NbNi2Cu (P4/mmm)

NbNi2Cu was modelled from NbRh2Cu (P4/mmm) by replacing Rh by Ir, then replacing Ir by Ni.

How was it computed?
We optimised the atoms and lattice with plane-wave r2SCAN in our DFT code, keeping the symmetry. For comparison we relaxed it with the hybrid HSE06 (our DFT code) and PBEsol (our DFT code).

Computing times, on virtual CPUs of a shared AMD EPYC server
Method | k-points | One run
r2SCAN (our DFT code) | 9×9×10 | 31 s on 1 CPU
PBEsol (our DFT code) | 9×9×10 | 23 s on 1 CPU
MGGAC (VASP) | 9×9×10 | not given
TPSS (VASP) | 9×9×10 | not given
HSE06 (our DFT code) | 7×7×8 | 52 s on 2 CPUs
HISS (our DFT code) | 7×7×8 | 52 s on 2 CPUs
RPA@r2SCAN (VASP) | n/a | not given
One run is the wall time to compute the 4-atom cell from scratch, at fixed geometry with those k-points, plus any analysis of its bands, orbitals and charges, which differs between methods. The RPA's time for a cell covers about twenty starts of its program, on the primitive cell and several k-meshes, which count as one run.

The cell's proportions changed by 31% as it relaxed. A machine-learned potential finds that this structure, once disturbed, distorts and gains at least 67 meV per atom. The properties listed below are for a state with no moment on Ni. HSE06 tends to make a metal's bands too wide and its moments too large, so a GGA is often nearer to measurement. The density of states is a broadened average over interpolated bands, and can be 20% or more from the value at the Fermi level itself.

Where are the atoms?
data_NbNi2Cu
_symmetry_space_group_name_H-M 'P4/mmm'
_symmetry_Int_Tables_number 123
_cell_length_a 4.164
_cell_length_b 4.164
_cell_length_c 2.924
_cell_angle_alpha 90
_cell_angle_beta 90
_cell_angle_gamma 90
loop_
_atom_site_label
_atom_site_fract_x
_atom_site_fract_y
_atom_site_fract_z
Cu1 0.5 0.5 0
Nb1 0 0 0
Ni1 0 0.5 0.5

What is known of its stability?
At 0 K, r2SCAN finds it unstable, with imaginary vibration at the zone centre (down to 74i cm⁻¹). In r2SCAN it is unstable against its elements. The RPA's numerical error is about 5 meV per atom in a crystal with a clear gap and 15 in one without, or at times three times that, so it doesn't resolve smaller differences. Its formation energies count from magnetic elements whose own energies can be 0.1 to 0.2 eV per atom off. In RPA@r2SCAN (VASP), at the r2SCAN geometry, this crystal's formation energy from the elements is 0.045 eV/atom.

What does the calculation predict?
Formation energy (eV/atom): r2SCAN gives 0.060, HSE06 gives 0.113, PBEsol gives 0.024
Volume per atom (Å³): r2SCAN gives 12.67, HSE06 gives 12.72, PBEsol gives 12.50
Bulk modulus (GPa): HSE06 gives 186, PBEsol gives 200
Density of states at E_F (states/eV per atom): r2SCAN gives 1.02, HSE06 gives 0.63, PBEsol gives 1.06
Shear modulus (GPa): HSE06 gives 46

It has no band gap in r2SCAN, and the states at the Fermi level are mainly Ni d and Nb d. It has none in HSE06 or HISS either.